Relaxed structures: Cr3Ir

The amount of Ru in Cr3Ir was varied, by putting it in place of one Ir atom in cells of 32 and 16 atoms. In each cell the atoms and the lattice relaxed.

Ru substituting for Ir in Cr3Ir (Pm-3n), 12.5% Ru, relaxed in r2SCAN (VASP):
{"group": "Im-3", "cell": {"a": 9.206}, "sites": [["Cr", "24g", 0, 0.2491, 0.1231], ["Cr", "24g", 0, 0.2501, 0.3758], ["Ir", "6b", 0, 0, 0.5], ["Ir", "8c", 0.25, 0.25, 0.25], ["Ru", "2a", 0, 0, 0]]}

Ru substituting for Ir in Cr3Ir (Pm-3n), 12.5% Ru, relaxed in PBEsol (VASP):
{"group": "Im-3", "cell": {"a": 9.177}, "sites": [["Cr", "24g", 0, 0.2492, 0.1237], ["Cr", "24g", 0, 0.2501, 0.3753], ["Ir", "6b", 0, 0, 0.5], ["Ir", "8c", 0.25, 0.25, 0.25], ["Ru", "2a", 0, 0, 0]]}

Ru substituting for Ir in Cr3Ir (Pm-3n), 25% Ru, relaxed in r2SCAN (VASP):
{"group": "Fm-3", "cell": {"a": 9.202}, "sites": [["Cr", "48h", 0, 0.2493, 0.1227], ["Ir", "4b", 0, 0, 0.5], ["Ir", "8c", 0.25, 0.25, 0.25], ["Ru", "4a", 0, 0, 0]]}

Ru substituting for Ir in Cr3Ir (Pm-3n), 25% Ru, relaxed in PBEsol (VASP):
{"group": "Fm-3", "cell": {"a": 9.172}, "sites": [["Cr", "48h", 0, 0.2493, 0.1236], ["Ir", "4b", 0, 0, 0.5], ["Ir", "8c", 0.25, 0.25, 0.25], ["Ru", "4a", 0, 0, 0]]}
